Relaxed structures: TaNbV2N4

In TaNbV2N4, every Nb atom was replaced by Ti, Zr or Hf. Each began in the structure of TaNbV2N4, and the atoms and the lattice relaxed within its symmetry.

TaNbV2N4 (Pmm2), relaxed in r2SCAN (our DFT code):
{"group": "Pmm2", "cell": {"a": 2.863, "b": 5.525, "c": 4.927}, "sites": [["N", "2g", 0, 0.2528, 0.336], ["N", "2h", 0.5, 0.2457, 0.8326], ["Nb", "1b", 0, 0.5, 0.0012], ["Ta", "1c", 0.5, 0, 0.5017], ["V", "1a", 0, 0, 0.9958], ["V", "1d", 0.5, 0.5, 0.4974]]}

TaNbV2N4 (Pmm2), relaxed in LDA (VASP):
{"group": "Pmm2", "cell": {"a": 2.838, "b": 5.481, "c": 4.886}, "sites": [["N", "2g", 0, 0.2532, 0.3371], ["N", "2h", 0.5, 0.2438, 0.8322], ["Nb", "1b", 0, 0.5, 0.0005], ["Ta", "1c", 0.5, 0, 0.5006], ["V", "1a", 0, 0, 0.9959], ["V", "1d", 0.5, 0.5, 0.4977]]}

TaNbV2N4 (Pmm2), relaxed in optPBE-vdW (VASP):
{"group": "Pmm2", "cell": {"a": 2.884, "b": 5.568, "c": 4.961}, "sites": [["N", "2g", 0, 0.2532, 0.3356], ["N", "2h", 0.5, 0.2463, 0.8331], ["Nb", "1b", 0, 0.5, 0.001], ["Ta", "1c", 0.5, 0, 0.5015], ["V", "1a", 0, 0, 0.996], ["V", "1d", 0.5, 0.5, 0.4974]]}

TaNbV2N4 (Pmm2), relaxed in r2SCAN+SOC (our DFT code):
{"group": "Pmm2", "cell": {"a": 2.862, "b": 5.524, "c": 4.926}, "sites": [["N", "2g", 0, 0.2528, 0.336], ["N", "2h", 0.5, 0.2456, 0.8326], ["Nb", "1b", 0, 0.5, 0.0013], ["Ta", "1c", 0.5, 0, 0.5017], ["V", "1a", 0, 0, 0.9958], ["V", "1d", 0.5, 0.5, 0.4974]]}

TaNbV2N4 (Pmm2), relaxed in HSE06 (our DFT code):
{"group": "Pmm2", "cell": {"a": 2.846, "b": 5.493, "c": 4.895}, "sites": [["N", "2g", 0, 0.2541, 0.3357], ["N", "2h", 0.5, 0.2459, 0.8332], ["Nb", "1b", 0, 0.5, 0.0013], ["Ta", "1c", 0.5, 0, 0.5018], ["V", "1a", 0, 0, 0.9955], ["V", "1d", 0.5, 0.5, 0.4971]]}

TaNbV2N4 (Pmm2), relaxed in HSE12s (our DFT code):
{"group": "Pmm2", "cell": {"a": 2.841, "b": 5.472, "c": 4.88}, "sites": [["N", "2g", 0, 0.2543, 0.3357], ["N", "2h", 0.5, 0.2458, 0.8332], ["Nb", "1b", 0, 0.5, 0.0012], ["Ta", "1c", 0.5, 0, 0.5017], ["V", "1a", 0, 0, 0.9955], ["V", "1d", 0.5, 0.5, 0.497]]}

TaTiV2N4 (Pmm2), relaxed in PBEsol (our DFT code):
{"group": "Pmm2", "cell": {"a": 2.816, "b": 5.402, "c": 4.872}, "sites": [["N", "2g", 0, 0.2567, 0.3317], ["N", "2h", 0.5, 0.2479, 0.8367], ["Ta", "1c", 0.5, 0, 0.5033], ["Ti", "1b", 0, 0.5, 0.9997], ["V", "1a", 0, 0, 0.9955], ["V", "1d", 0.5, 0.5, 0.498]]}

TaTiV2N4 (Pmm2), relaxed in optPBE-vdW (VASP):
{"group": "Pmm2", "cell": {"a": 2.857, "b": 5.474, "c": 4.938}, "sites": [["N", "2g", 0, 0.2562, 0.332], ["N", "2h", 0.5, 0.2482, 0.8364], ["Ta", "1c", 0.5, 0, 0.5037], ["Ti", "1b", 0, 0.5, 0.9997], ["V", "1a", 0, 0, 0.9952], ["V", "1d", 0.5, 0.5, 0.498]]}

TaTiV2N4 (Pmm2), relaxed in r2SCAN+SOC (our DFT code):
{"group": "Pmm2", "cell": {"a": 2.834, "b": 5.426, "c": 4.9}, "sites": [["N", "2g", 0, 0.2561, 0.3322], ["N", "2h", 0.5, 0.248, 0.8362], ["Ta", "1c", 0.5, 0, 0.5038], ["Ti", "1b", 0, 0.5, 0.9996], ["V", "1a", 0, 0, 0.9951], ["V", "1d", 0.5, 0.5, 0.4981]]}

TaTiV2N4 (Pmm2), relaxed in HSE06 (our DFT code):
{"group": "Pmm2", "cell": {"a": 2.824, "b": 5.398, "c": 4.864}, "sites": [["N", "2g", 0, 0.2581, 0.3321], ["N", "2h", 0.5, 0.2482, 0.8374], ["Ta", "1c", 0.5, 0, 0.5036], ["Ti", "1b", 0, 0.5, 0.9972], ["V", "1a", 0, 0, 0.9955], ["V", "1d", 0.5, 0.5, 0.498]]}

TaTiV2N4 (Pmm2), relaxed in HSE12s (our DFT code):
{"group": "Pmm2", "cell": {"a": 2.824, "b": 5.374, "c": 4.844}, "sites": [["N", "2g", 0, 0.2583, 0.3325], ["N", "2h", 0.5, 0.2486, 0.8379], ["Ta", "1c", 0.5, 0, 0.5035], ["Ti", "1b", 0, 0.5, 0.996], ["V", "1a", 0, 0, 0.9955], ["V", "1d", 0.5, 0.5, 0.4974]]}

TaZrV2N4 (Pmm2), relaxed in PBEsol (our DFT code):
{"group": "Pmm2", "cell": {"a": 2.883, "b": 5.53, "c": 4.989}, "sites": [["N", "2g", 0, 0.2503, 0.3413], ["N", "2h", 0.5, 0.2355, 0.8303], ["Ta", "1c", 0.5, 0, 0.5025], ["V", "1a", 0, 0, 0.9908], ["V", "1d", 0.5, 0.5, 0.4966], ["Zr", "1b", 0, 0.5, 0.0003]]}

TaZrV2N4 (Pmm2), relaxed in optPBE-vdW (VASP):
{"group": "Pmm2", "cell": {"a": 2.926, "b": 5.604, "c": 5.055}, "sites": [["N", "2g", 0, 0.2494, 0.3409], ["N", "2h", 0.5, 0.2362, 0.8305], ["Ta", "1c", 0.5, 0, 0.5033], ["V", "1a", 0, 0, 0.9908], ["V", "1d", 0.5, 0.5, 0.496], ["Zr", "1b", 0, 0.5, 0.0004]]}

TaZrV2N4 (Pmm2), relaxed in r2SCAN+SOC (our DFT code):
{"group": "Pmm2", "cell": {"a": 2.903, "b": 5.557, "c": 5.019}, "sites": [["N", "2g", 0, 0.2491, 0.3414], ["N", "2h", 0.5, 0.2357, 0.83], ["Ta", "1c", 0.5, 0, 0.5036], ["V", "1a", 0, 0, 0.9903], ["V", "1d", 0.5, 0.5, 0.4959], ["Zr", "1b", 0, 0.5, 0.0007]]}

TaZrV2N4 (Pmm2), relaxed in HSE06 (our DFT code):
{"group": "Pmm2", "cell": {"a": 2.896, "b": 5.523, "c": 4.985}, "sites": [["N", "2g", 0, 0.2506, 0.3419], ["N", "2h", 0.5, 0.2354, 0.8308], ["Ta", "1c", 0.5, 0, 0.5035], ["V", "1a", 0, 0, 0.9907], ["V", "1d", 0.5, 0.5, 0.4953], ["Zr", "1b", 0, 0.5, 0.9985]]}

TaZrV2N4 (Pmm2), relaxed in HSE12s (our DFT code):
{"group": "Pmm2", "cell": {"a": 2.899, "b": 5.499, "c": 4.968}, "sites": [["N", "2g", 0, 0.2504, 0.3419], ["N", "2h", 0.5, 0.2355, 0.8313], ["Ta", "1c", 0.5, 0, 0.5039], ["V", "1a", 0, 0, 0.9916], ["V", "1d", 0.5, 0.5, 0.4941], ["Zr", "1b", 0, 0.5, 0.9973]]}

TaHfV2N4 (Pmm2), relaxed in PBEsol (our DFT code):
{"group": "Pmm2", "cell": {"a": 2.877, "b": 5.516, "c": 4.966}, "sites": [["Hf", "1b", 0, 0.5, 0.9998], ["N", "2g", 0, 0.2508, 0.3389], ["N", "2h", 0.5, 0.238, 0.8322], ["Ta", "1c", 0.5, 0, 0.5031], ["V", "1a", 0, 0, 0.9925], ["V", "1d", 0.5, 0.5, 0.4957]]}

TaHfV2N4 (Pmm2), relaxed in LDA (VASP):
{"group": "Pmm2", "cell": {"a": 2.862, "b": 5.481, "c": 4.936}, "sites": [["Hf", "1b", 0, 0.5, 0.9996], ["N", "2g", 0, 0.2514, 0.3383], ["N", "2h", 0.5, 0.2387, 0.8328], ["Ta", "1c", 0.5, 0, 0.5029], ["V", "1a", 0, 0, 0.993], ["V", "1d", 0.5, 0.5, 0.4956]]}

TaHfV2N4 (Pmm2), relaxed in optPBE-vdW (VASP):
{"group": "Pmm2", "cell": {"a": 2.919, "b": 5.585, "c": 5.028}, "sites": [["Hf", "1b", 0, 0.5, 0.9998], ["N", "2g", 0, 0.2502, 0.3381], ["N", "2h", 0.5, 0.2392, 0.8328], ["Ta", "1c", 0.5, 0, 0.5039], ["V", "1a", 0, 0, 0.9928], ["V", "1d", 0.5, 0.5, 0.4949]]}

TaHfV2N4 (Pmm2), relaxed in r2SCAN+SOC (our DFT code):
{"group": "Pmm2", "cell": {"a": 2.896, "b": 5.539, "c": 4.992}, "sites": [["Hf", "1b", 0, 0.5, 0.9999], ["N", "2g", 0, 0.2499, 0.3387], ["N", "2h", 0.5, 0.2387, 0.8323], ["Ta", "1c", 0.5, 0, 0.5041], ["V", "1a", 0, 0, 0.9925], ["V", "1d", 0.5, 0.5, 0.495]]}

TaHfV2N4 (Pmm2), relaxed in HSE06 (our DFT code):
{"group": "Pmm2", "cell": {"a": 2.895, "b": 5.514, "c": 4.962}, "sites": [["Hf", "1b", 0, 0.5, 0.9969], ["N", "2g", 0, 0.2512, 0.3401], ["N", "2h", 0.5, 0.2374, 0.8329], ["Ta", "1c", 0.5, 0, 0.5036], ["V", "1a", 0, 0, 0.993], ["V", "1d", 0.5, 0.5, 0.4939]]}

TaHfV2N4 (Pmm2), relaxed in HSE12s (our DFT code):
{"group": "Pmm2", "cell": {"a": 2.896, "b": 5.491, "c": 4.948}, "sites": [["Hf", "1b", 0, 0.5, 0.9962], ["N", "2g", 0, 0.251, 0.3403], ["N", "2h", 0.5, 0.2373, 0.833], ["Ta", "1c", 0.5, 0, 0.5038], ["V", "1a", 0, 0, 0.9934], ["V", "1d", 0.5, 0.5, 0.4932]]}

TaHfV2N4 (Pmm2), held on the lattice of TaNbV2N4, relaxed in r2SCAN (our DFT code):
{"group": "Pmm2", "cell": {"a": 2.863, "b": 5.525, "c": 4.927}, "sites": [["Hf", "1b", 0, 0.5, 0.9993], ["N", "2g", 0, 0.2506, 0.3386], ["N", "2h", 0.5, 0.2383, 0.8326], ["Ta", "1c", 0.5, 0, 0.5033], ["V", "1a", 0, 0, 0.9931], ["V", "1d", 0.5, 0.5, 0.4952]]}

TaHfV2N4 (Pmm2), held on the lattice of TaNbV2N4, relaxed in PBEsol (our DFT code):
{"group": "Pmm2", "cell": {"a": 2.847, "b": 5.496, "c": 4.899}, "sites": [["Hf", "1b", 0, 0.5, 0.9991], ["N", "2g", 0, 0.2514, 0.3388], ["N", "2h", 0.5, 0.2377, 0.8326], ["Ta", "1c", 0.5, 0, 0.5022], ["V", "1a", 0, 0, 0.9932], ["V", "1d", 0.5, 0.5, 0.4959]]}

TaHfV2N4 (Pmm2), held on the lattice of TaNbV2N4, relaxed in optPBE-vdW (VASP):
{"group": "Pmm2", "cell": {"a": 2.884, "b": 5.568, "c": 4.961}, "sites": [["Hf", "1b", 0, 0.5, 0.9992], ["N", "2g", 0, 0.2509, 0.338], ["N", "2h", 0.5, 0.2388, 0.8332], ["Ta", "1c", 0.5, 0, 0.5031], ["V", "1a", 0, 0, 0.9934], ["V", "1d", 0.5, 0.5, 0.4952]]}

TaHfV2N4 (Pmm2), held on the lattice of TaNbV2N4, relaxed in r2SCAN+SOC (our DFT code):
{"group": "Pmm2", "cell": {"a": 2.862, "b": 5.524, "c": 4.926}, "sites": [["Hf", "1b", 0, 0.5, 0.9993], ["N", "2g", 0, 0.2506, 0.3385], ["N", "2h", 0.5, 0.2383, 0.8326], ["Ta", "1c", 0.5, 0, 0.5033], ["V", "1a", 0, 0, 0.9931], ["V", "1d", 0.5, 0.5, 0.4952]]}

TaHfV2N4 (Pmm2), held on the lattice of TaNbV2N4, relaxed in HSE06 (our DFT code):
{"group": "Pmm2", "cell": {"a": 2.846, "b": 5.493, "c": 4.895}, "sites": [["Hf", "1b", 0, 0.5, 0.9969], ["N", "2g", 0, 0.2521, 0.3397], ["N", "2h", 0.5, 0.2369, 0.8331], ["Ta", "1c", 0.5, 0, 0.5028], ["V", "1a", 0, 0, 0.9935], ["V", "1d", 0.5, 0.5, 0.4943]]}

TaHfV2N4 (Pmm2), held on the lattice of TaNbV2N4, relaxed in HSE12s (our DFT code):
{"group": "Pmm2", "cell": {"a": 2.841, "b": 5.472, "c": 4.88}, "sites": [["Hf", "1b", 0, 0.5, 0.9964], ["N", "2g", 0, 0.2521, 0.34], ["N", "2h", 0.5, 0.2367, 0.8333], ["Ta", "1c", 0.5, 0, 0.5031], ["V", "1a", 0, 0, 0.9937], ["V", "1d", 0.5, 0.5, 0.4936]]}
